Relaxed structures: Mo3VS5Se3

One point defect at a time was put into Mo3VS5Se3: Se vacancy (site 1 of 3); V-on-Se antisite (site 2 of 3); Mo vacancy (site 1 of 3). The perfect cell has 24 atoms. Its lattice was held, and the atoms relaxed.

Mo3VS5Se3 (Pm), relaxed in r2SCAN+D3(BJ):
{"group": "Pm", "cell": {"a": 5.579, "b": 3.221, "c": 12.424, "beta": 90.02}, "sites": [["Mo", "1a", 0.3423, 0, 0.2481], ["Mo", "1a", 0.6614, 0, 0.7548], ["Mo", "1b", 0.8421, 0.5, 0.248], ["S", "1a", 0.3177, 0, 0.8694], ["S", "1a", 0.6748, 0, 0.1265], ["S", "1b", 0.175, 0.5, 0.3694], ["S", "1b", 0.8298, 0.5, 0.8763], ["S", "1b", 0.8311, 0.5, 0.6339], ["Se", "1a", 0.3181, 0, 0.6224], ["Se", "1a", 0.6763, 0, 0.3854], ["Se", "1b", 0.1761, 0.5, 0.1109], ["V", "1b", 0.1553, 0.5, 0.7549]]}

Mo3VS5Se3 (Pm), relaxed in rVV10:
{"group": "Pm", "cell": {"a": 5.664, "b": 3.271, "c": 12.534, "beta": 90.03}, "sites": [["Mo", "1a", 0.3436, 0, 0.2481], ["Mo", "1a", 0.6608, 0, 0.7549], ["Mo", "1b", 0.8433, 0.5, 0.248], ["S", "1a", 0.3166, 0, 0.8698], ["S", "1a", 0.676, 0, 0.1261], ["S", "1b", 0.1762, 0.5, 0.3699], ["S", "1b", 0.8284, 0.5, 0.8773], ["S", "1b", 0.8298, 0.5, 0.6333], ["Se", "1a", 0.317, 0, 0.6211], ["Se", "1a", 0.6777, 0, 0.387], ["Se", "1b", 0.1774, 0.5, 0.1094], ["V", "1b", 0.1532, 0.5, 0.7551]]}

A neutral Se vacancy (site 1 of 3) in Mo3VS5Se3 (Pm), 24-atom cell, relaxed in r2SCAN+D3(BJ):
23
Lattice="-5.579 -3.2209 -0.0008 5.579 -3.2209 0.0008 0.003 3.2209 12.4242" pbc="T T T"
Se -0.946 -4.805 1.395
Se -0.946 -1.637 1.395
S -3.745 -3.221 1.582
S 1.797 -3.221 1.589
Mo 0.918 -4.865 3.092
Mo -1.925 -3.221 3.092
Mo 3.685 -3.221 3.087
Mo 0.918 -1.577 3.092
S -0.96 -1.6 4.592
S 4.619 -1.621 4.593
Se 1.836 -3.221 4.798
Se -1.794 -3.221 7.715
Se -1.79 0 7.723
S -4.651 -1.614 7.863
S 0.928 -1.607 7.864
V -0.88 -1.618 9.369
Mo -3.708 0 9.366
Mo 1.879 0 9.372
V -0.88 1.618 9.369
S -1.785 0 10.784
S 3.795 0 10.797
S 0.935 -1.61 10.876
S 0.935 1.61 10.876

A neutral Se vacancy (site 1 of 3) in Mo3VS5Se3 (Pm), 24-atom cell, relaxed in rVV10:
23
Lattice="-5.6637 -3.2712 -0.0014 5.6637 -3.2712 0.0014 0.0043 3.2712 12.5343" pbc="T T T"
Se -0.969 -4.882 1.389
Se -0.969 -1.661 1.389
S -3.809 -3.271 1.593
S 1.819 -3.271 1.6
Mo 0.924 -4.941 3.123
Mo -1.961 -3.271 3.123
Mo 3.733 -3.271 3.119
Mo 0.924 -1.601 3.123
S -0.983 -1.626 4.642
S 4.681 -1.645 4.643
Se 1.855 -3.271 4.863
Se -1.814 -3.271 7.767
Se -1.809 0 7.773
S -4.713 -1.638 7.923
S 0.951 -1.633 7.924
Mo -3.758 0 9.45
V -0.881 -1.64 9.454
Mo 1.91 0 9.457
V -0.881 1.64 9.454
S -1.805 0 10.886
S 3.86 0 10.895
S 0.959 -1.637 10.985
S 0.959 1.637 10.985

A neutral V-on-Se antisite (site 2 of 3) in Mo3VS5Se3 (Pm), 24-atom cell, spin-polarized, relaxed in r2SCAN+D3(BJ) (doubtful):
24
Lattice="-5.579 -3.2209 -0.0008 5.579 -3.2209 0.0008 0.003 3.2209 12.4242" pbc="T T T"
Se -0.988 -4.98 1.446
Se -0.98 -1.743 1.462
S -3.778 -3.353 1.642
S 1.82 -3.344 1.656
Mo -1.919 -3.363 3.145
Mo 0.878 -4.959 3.157
Mo 3.672 -3.362 3.178
Mo 0.881 -1.741 3.171
S -0.982 -1.785 4.692
S 4.597 -1.738 4.666
Se 1.808 -3.35 4.862
Se 1.814 -0.119 4.869
S -4.948 -1.371 7.706
Se -1.931 -0.159 7.717
V -1.067 -2.783 7.772
S 0.915 -1.504 7.779
Mo 1.652 0.213 9.252
Mo -3.845 0.099 9.351
V -0.908 1.478 9.407
V -0.701 -1.233 9.608
S 3.774 0.144 10.127
S -1.975 0.101 10.943
S 0.831 1.723 10.883
S 1.078 -1.408 10.955

A neutral V-on-Se antisite (site 2 of 3) in Mo3VS5Se3 (Pm), 24-atom cell, spin-polarized, relaxed in rVV10:
24
Lattice="-5.6637 -3.2712 -0.0014 5.6637 -3.2712 0.0014 0.0043 3.2712 12.5343" pbc="T T T"
Se -1 -5.061 1.414
Se -0.993 -1.774 1.429
S -3.832 -3.408 1.626
S 1.848 -3.399 1.638
Mo -1.945 -3.419 3.149
Mo 0.893 -5.039 3.159
Mo 3.73 -3.416 3.178
Mo 0.896 -1.77 3.172
S -0.994 -1.81 4.707
S 4.669 -1.77 4.689
Se 1.837 -3.405 4.898
Se 1.843 -0.124 4.906
S 0.943 -1.506 7.845
S -5.087 -1.35 7.777
Se -1.967 -0.228 7.783
V -1.034 -2.817 7.994
Mo 1.679 0.242 9.329
Mo -3.912 0.116 9.435
V -0.954 1.481 9.516
V -0.672 -1.249 9.729
S 3.831 0.14 10.269
S 0.824 1.759 10.988
S 1.127 -1.41 11.076
S -2.019 0.078 11.065

A neutral Mo vacancy (site 1 of 3) in Mo3VS5Se3 (Pm), 24-atom cell, relaxed in r2SCAN+D3(BJ):
23
Lattice="-5.579 -3.2209 -0.0008 5.579 -3.2209 0.0008 0.003 3.2209 12.4242" pbc="T T T"
Se -1.348 -4.831 1.155
Se -1.13 -1.61 1.349
S 1.613 -3.305 1.728
S -3.966 -3.137 1.728
Mo -1.954 -3.314 3.045
Mo 3.624 -3.128 3.046
Mo 0.803 -1.61 2.997
S -0.706 -4.831 4.279
S -1.094 -1.61 4.509
Se 1.913 -2.848 4.923
Se 1.913 -0.373 4.923
Se -1.712 -3.223 7.745
Se -1.712 0.002 7.745
S -4.564 -1.61 7.888
S 0.989 -1.61 7.919
V -0.807 -1.61 9.402
Mo -3.628 -0.002 9.401
Mo 1.95 0.002 9.401
V -0.794 1.61 9.386
S -1.706 0.006 10.805
S 3.873 -0.006 10.806
S 1.007 -1.61 10.915
S 1.016 1.61 10.914

A neutral Mo vacancy (site 1 of 3) in Mo3VS5Se3 (Pm), 24-atom cell, relaxed in rVV10:
23
Lattice="-5.6637 -3.2712 -0.0014 5.6637 -3.2712 0.0014 0.0043 3.2712 12.5343" pbc="T T T"
Se -1.38 -4.907 1.15
Se -1.151 -1.636 1.349
S 1.637 -3.353 1.736
S -4.026 -3.189 1.734
Mo 0.813 -1.636 3.024
Mo -1.992 -3.362 3.085
Mo 3.672 -3.181 3.086
S -0.73 -4.907 4.331
S -1.106 -1.636 4.564
Se 1.925 -2.926 4.976
Se 1.925 -0.345 4.976
Se -1.732 -3.273 7.794
Se -1.732 0.001 7.794
S -4.625 -1.636 7.947
S 1.011 -1.636 7.982
V -0.807 -1.636 9.486
Mo -3.68 -0.002 9.484
Mo 1.983 0.002 9.486
V -0.794 1.636 9.467
S -1.725 0.007 10.902
S 3.939 -0.007 10.903
S 1.032 -1.636 11.025
S 1.04 1.636 11.022
